Relaxed structures: AlBNAs

In AlBNAs, every As atom was replaced by P or Sb. Each began in the structure of AlBNAs, and the atoms and the lattice relaxed within its symmetry.

AlBNAs (P3m1), unstable to distortion according to a learned potential, relaxed in rev-vdW-DF2 (VASP):
{"group": "P3m1", "cell": {"a": 2.646, "c": 9.218}, "sites": [["Al", "1c", "2/3", "1/3", 0.7613], ["As", "1a", 0, 0, 0.5026], ["B", "1b", "1/3", "2/3", 0.1179], ["N", "1a", 0, 0, 0.1181]]}

AlBNAs (P3m1), unstable to distortion according to a learned potential, relaxed in LDA (SIESTA):
{"group": "P3m1", "cell": {"a": 2.629, "c": 8.934}, "sites": [["Al", "1c", "2/3", "1/3", 0.7666], ["As", "1a", 0, 0, 0.5035], ["B", "1b", "1/3", "2/3", 0.1146], ["N", "1a", 0, 0, 0.1154]]}

AlBNP (P3m1), unstable to distortion according to a learned potential, relaxed in rev-vdW-DF2 (VASP):
{"group": "P3m1", "cell": {"a": 2.586, "c": 9.061}, "sites": [["Al", "1c", "2/3", "1/3", 0.7502], ["B", "1b", "1/3", "2/3", 0.1224], ["N", "1a", 0, 0, 0.1219], ["P", "1a", 0, 0, 0.5054]]}

AlBNP (P3m1), unstable to distortion according to a learned potential, relaxed in LDA (SIESTA):
{"group": "P3m1", "cell": {"a": 2.569, "c": 8.812}, "sites": [["Al", "1c", "2/3", "1/3", 0.7548], ["B", "1b", "1/3", "2/3", 0.12], ["N", "1a", 0, 0, 0.1198], ["P", "1a", 0, 0, 0.5054]]}

AlBNSb (P3m1), unstable to distortion according to a learned potential, relaxed in rev-vdW-DF2 (VASP):
{"group": "P3m1", "cell": {"a": 2.778, "c": 9.52}, "sites": [["Al", "1c", "2/3", "1/3", 0.7795], ["B", "1b", "1/3", "2/3", 0.111], ["N", "1a", 0, 0, 0.1121], ["Sb", "1a", 0, 0, 0.4973]]}

AlBNSb (P3m1), unstable to distortion according to a learned potential, relaxed in LDA (SIESTA):
{"group": "P3m1", "cell": {"a": 2.759, "c": 9.186}, "sites": [["Al", "1c", "2/3", "1/3", 0.7866], ["B", "1b", "1/3", "2/3", 0.1067], ["N", "1a", 0, 0, 0.1089], ["Sb", "1a", 0, 0, 0.4977]]}

AlBNSb (P3m1), held on the lattice of AlBNAs, relaxed in rev-vdW-DF2 (VASP):
{"group": "P3m1", "cell": {"a": 2.646, "c": 9.218}, "sites": [["Al", "1c", "2/3", "1/3", 0.7871], ["B", "1b", "1/3", "2/3", 0.1126], ["N", "1a", 0, 0, 0.1141], ["Sb", "1a", 0, 0, 0.4862]]}

AlBNSb (P3m1), held on the lattice of AlBNAs, relaxed in LDA (SIESTA):
{"group": "P3m1", "cell": {"a": 2.629, "c": 8.933}, "sites": [["Al", "1c", "2/3", "1/3", 0.7922], ["B", "1b", "1/3", "2/3", 0.1086], ["N", "1a", 0, 0, 0.1111], ["Sb", "1a", 0, 0, 0.4882]]}
